Relaxed structures: Nb4CN3

Shear strain was applied to Nb4CN3 between [001] and [100]. The strain is the decrease of the right angle between them, in hundredths of a radian. Indices refer to the conventional cell of the ordered crystal (Cmmm). On the cubic axes of the simpler crystal in which C and N aren't told apart, [001] is of the type <110> and [100] is of the type <110>. Only the atoms relaxed in the strained cells.

Nb4CN3 (Cmmm), relaxed in vdW-DF (SIESTA):
{"group": "Cmmm", "cell": {"a": 6.356, "b": 8.982, "c": 3.185}, "sites": [["C", "2a", 0, 0, 0], ["N", "2b", 0, 0.5, 0], ["N", "4f", 0.25, 0.25, 0.5], ["Nb", "4h", 0.2361, 0, 0.5], ["Nb", "4i", 0, 0.2414, 0]]}

Nb4CN3 (Cmmm), +1.5% shear strain between [001] and [100], relaxed in r2SCAN (VASP):
{"group": "C2/m", "cell": {"a": 6.269, "b": 8.863, "c": 3.143, "beta": 90.86}, "sites": [["C", "2a", 0, 0, 0], ["N", "2b", 0, 0.5, 0], ["N", "4f", 0.25, 0.25, 0.5], ["Nb", "4g", 0, 0.2412, 0], ["Nb", "4i", 0.236, 0, 0.5061]]}

Nb4CN3 (Cmmm), +1.5% shear strain between [001] and [100], relaxed in PBE (VASP):
{"group": "C2/m", "cell": {"a": 6.278, "b": 8.879, "c": 3.145, "beta": 90.86}, "sites": [["C", "2a", 0, 0, 0], ["N", "2b", 0, 0.5, 0], ["N", "4f", 0.25, 0.25, 0.5], ["Nb", "4g", 0, 0.2425, 0], ["Nb", "4i", 0.2376, 0, 0.5058]]}

Nb4CN3 (Cmmm), +1.5% shear strain between [001] and [100], relaxed in vdW-DF (SIESTA):
{"group": "C2/m", "cell": {"a": 6.356, "b": 8.981, "c": 3.185, "beta": 90.86}, "sites": [["C", "2a", 0, 0, 0], ["N", "2b", 0, 0.5, 0], ["N", "4f", 0.25, 0.25, 0.5], ["Nb", "4g", 0, 0.2414, 0], ["Nb", "4i", 0.236, 0, 0.5067]]}

Nb4CN3 (Cmmm), +3% shear strain between [001] and [100], relaxed in r2SCAN (VASP):
{"group": "C2/m", "cell": {"a": 6.269, "b": 8.863, "c": 3.144, "beta": 91.72}, "sites": [["C", "2a", 0, 0, 0], ["N", "2b", 0, 0.5, 0], ["N", "4f", 0.25, 0.25, 0.5], ["Nb", "4g", 0, 0.2412, 0], ["Nb", "4i", 0.2357, 0, 0.5117]]}

Nb4CN3 (Cmmm), +3% shear strain between [001] and [100], relaxed in PBE (VASP):
{"group": "C2/m", "cell": {"a": 6.279, "b": 8.879, "c": 3.145, "beta": 91.72}, "sites": [["C", "2a", 0, 0, 0], ["N", "2b", 0, 0.5, 0], ["N", "4f", 0.25, 0.25, 0.5], ["Nb", "4g", 0, 0.2428, 0], ["Nb", "4i", 0.2373, 0, 0.5123]]}

Nb4CN3 (Cmmm), +3% shear strain between [001] and [100], relaxed in vdW-DF (SIESTA):
{"group": "C2/m", "cell": {"a": 6.357, "b": 8.981, "c": 3.185, "beta": 91.72}, "sites": [["C", "2a", 0, 0, 0], ["N", "2b", 0, 0.5, 0], ["N", "4f", 0.25, 0.25, 0.5], ["Nb", "4g", 0, 0.2415, 0], ["Nb", "4i", 0.2357, 0, 0.5132]]}

Nb4CN3 (Cmmm), +4.5% shear strain between [001] and [100], relaxed in r2SCAN (VASP):
{"group": "C2/m", "cell": {"a": 6.27, "b": 8.863, "c": 3.144, "beta": 92.58}, "sites": [["C", "2a", 0, 0, 0], ["N", "2b", 0, 0.5, 0], ["N", "4f", 0.25, 0.25, 0.5], ["Nb", "4g", 0, 0.2414, 0], ["Nb", "4i", 0.2352, 0, 0.517]]}

Nb4CN3 (Cmmm), +4.5% shear strain between [001] and [100], relaxed in PBE (VASP):
{"group": "C2/m", "cell": {"a": 6.279, "b": 8.879, "c": 3.145, "beta": 92.58}, "sites": [["C", "2a", 0, 0, 0], ["N", "2b", 0, 0.5, 0], ["N", "4f", 0.25, 0.25, 0.5], ["Nb", "4g", 0, 0.2431, 0], ["Nb", "4i", 0.2369, 0, 0.519]]}

Nb4CN3 (Cmmm), +4.5% shear strain between [001] and [100], relaxed in vdW-DF (SIESTA):
{"group": "C2/m", "cell": {"a": 6.358, "b": 8.981, "c": 3.186, "beta": 92.58}, "sites": [["C", "2a", 0, 0, 0], ["N", "2b", 0, 0.5, 0], ["N", "4f", 0.25, 0.25, 0.5], ["Nb", "4g", 0, 0.2419, 0], ["Nb", "4i", 0.2354, 0, 0.5193]]}
